Crystal record: CsK2Ni2F7 (I4/mmm)

The starting structure is that of RbK2Mn2F7 (I4/mmm), with Mn replaced by Ni, and Rb replaced by Cs.

VASP relaxed the atoms and the lattice in PBE+U, with PBE PAW potentials (F, K_sv, Ni_pv, Cs_sv), a 520 eV cutoff, Gaussian smearing of 0.05 eV, U = 6.2 eV on Ni d and 4×4×4 k-points along the computed cell's own vectors. r2SCAN was run once at that geometry, with no U, from the same starting spins. The spins are collinear and spin–orbit coupling is left out, so no moment has an orbital part. An atom's moment is the part within a sphere round it, so the atoms' moments needn't add up to the cell's. In a test, such moments on V to Ni lay typically 0.2 to 0.4 μB from measured ordered moments. In a test, a search of spin orders like the one below ended with antiparallel spins for three in four known antiferromagnets, and with parallel ones for seven in eight ferromagnets.

Computing times, on virtual CPUs of a shared server
Method | k-points | Work | Runs | Total CPU time
PBE+U (VASP) | 4×4×4 | 1 cell of 24 atoms, relaxed | 8 | 5 h
r2SCAN (VASP) | 4×4×4 | 1 cell of 24 atoms, fixed geometry | 1 | 2 h
A total includes any relaxation, mostly from another method's geometry, and further runs for band edges, spin states, other properties or references, whose cells and meshes can differ.

The PBE+U formation energy is against the pure elements, each relaxed by the same method but with no U on Ni. It includes the fitted corrections of Wang et al. (2021) that the Materials Project uses: −0.462 eV for each F and −2.541 eV for each Ni. In a test on known compounds, such values lay typically 0.05 eV per atom from measured enthalpies, and over 0.18 in one case of ten. It doesn't show whether the crystal is stable against other compounds.

Net spin moment of the 24-atom cell: PBE+U gives 0.00 μB, r2SCAN gives 0.00 μB
Formation energy: PBE+U gives −2.684 eV/atom
Volume: PBE+U gives 15.56 Å³ per atom

In PBE+U the state given has antiparallel spins that cancel, and a gap at the computed k-points. Its spins started with sizes of 3 μB on Ni. The cell was doubled to hold this order. The crystal was first relaxed from a start with parallel spins, and two other patterns of signs were then tried at that geometry. The lower lay 30 meV per atom of Ni below the first state, so it was relaxed in its turn and is the one given. The first had parallel spins, with a net moment of 8.00 μB for this cell. An order that wasn't tried may lie lower. The relaxation kept the symmetry of the atoms and their starting spins. Any distortions of under 0.02 Å were then averaged out.

The crystal is tetragonal (I4/mmm). Its 24-atom cell in JSON:
{"lattice_angstrom": [[4.1497, 4.1497, 0.0], [-4.1497, 4.1497, 0.0], [-2.0749, 2.0749, 10.8427]], "species": ["F", "F", "F", "F", "F", "F", "F", "F", "F", "F", "F", "F", "F", "F", "K", "K", "K", "K", "Ni", "Ni", "Ni", "Ni", "Cs", "Cs"], "fractional": [[0.75, 0.8514, 0.7971], [0.25, 0.8514, 0.7971], [0.5, 0.3083, 0.3834], [0.5, 0.6917, 0.6166], [0.0, 0.0, 0.0], [0.75, 0.1486, 0.2029], [0.25, 0.1486, 0.2029], [0.25, 0.3514, 0.7971], [0.75, 0.3514, 0.7971], [0.0, 0.8083, 0.3834], [0.0, 0.1917, 0.6166], [0.5, 0.5, 0.0], [0.25, 0.6486, 0.2029], [0.75, 0.6486, 0.2029], [0.5, 0.1869, 0.6263], [0.5, 0.8131, 0.3737], [0.0, 0.6869, 0.6263], [0.0, 0.3131, 0.3737], [0.5, 0.5995, 0.8011], [0.5, 0.4005, 0.1989], [0.0, 0.0995, 0.8011], [0.0, 0.9005, 0.1989], [0.5, 0.0, 0.0], [0.0, 0.5, 0.0]]}

Spin moments in μB, in the same order of atoms:
PBE+U: 0.00 0.00 −0.03 0.03 0.00 0.00 0.00 0.00 0.00 0.03 −0.03 0.00 0.00 0.00 0.00 0.00 0.00 0.00 1.83 −1.83 −1.83 1.83 0.00 0.00
r2SCAN: 0.00 0.00 −0.04 0.04 0.00 0.00 0.00 0.00 0.00 0.04 −0.04 0.00 0.00 0.00 0.00 0.00 0.00 0.00 1.74 −1.74 −1.74 1.74 0.00 0.00